Computed properties of Ga4Ge3 (C2/m)

This crystal was built from Sn4Ge3 (C2/m; itself made from Ni3Sn4 by substitution) by replacing Sn by Ga.

The geometry is from PBE (GPAW, 550 eV cutoff) under symmetry constraints.

Computing times, on virtual CPUs of a shared server
Method | k-points | One run
PBE (GPAW) | 9×9×6 | 4.4 min on 2 CPUs
LAK (VASP) | 9×9×6 | not given
One run is the wall time to compute the 7-atom cell from scratch, at fixed geometry with those k-points, plus any analysis of its bands, orbitals and charges, which differs between methods.

A machine-learned potential finds that this structure, once disturbed, distorts and gains at least 8 meV per atom. The density of states is a broadened average over interpolated bands, and can be 20% or more from the value at the Fermi level itself.

Property | PBE
Formation energy (eV/atom) | 0.120
Volume per atom (Å³) | 20.16
Density of states at E_F (states/eV per atom) | 0.41

It has no band gap in PBE, and the states at the Fermi level are mainly Ga p and Ge p. The machine-learned potential PET-MAD-S 1.6 has no result, as it relaxes the parent to another structure.

In PBE it is unstable against its elements.

The crystal is monoclinic (C2/m). Its primitive cell in fractional coordinates:
a, b, c = 6.789, 6.789, 6.407 Å; α, β, γ = 122.49°, 122.49°, 35.35°
Ge 0 0 0
Ge 0.7491 0.7491 0.6411
Ge 0.2509 0.2509 0.3589
Ga 0.4992 0.4992 0.2791
Ga 0.5008 0.5008 0.7209
Ga 0.8291 0.8291 0.1842
Ga 0.1709 0.1709 0.8158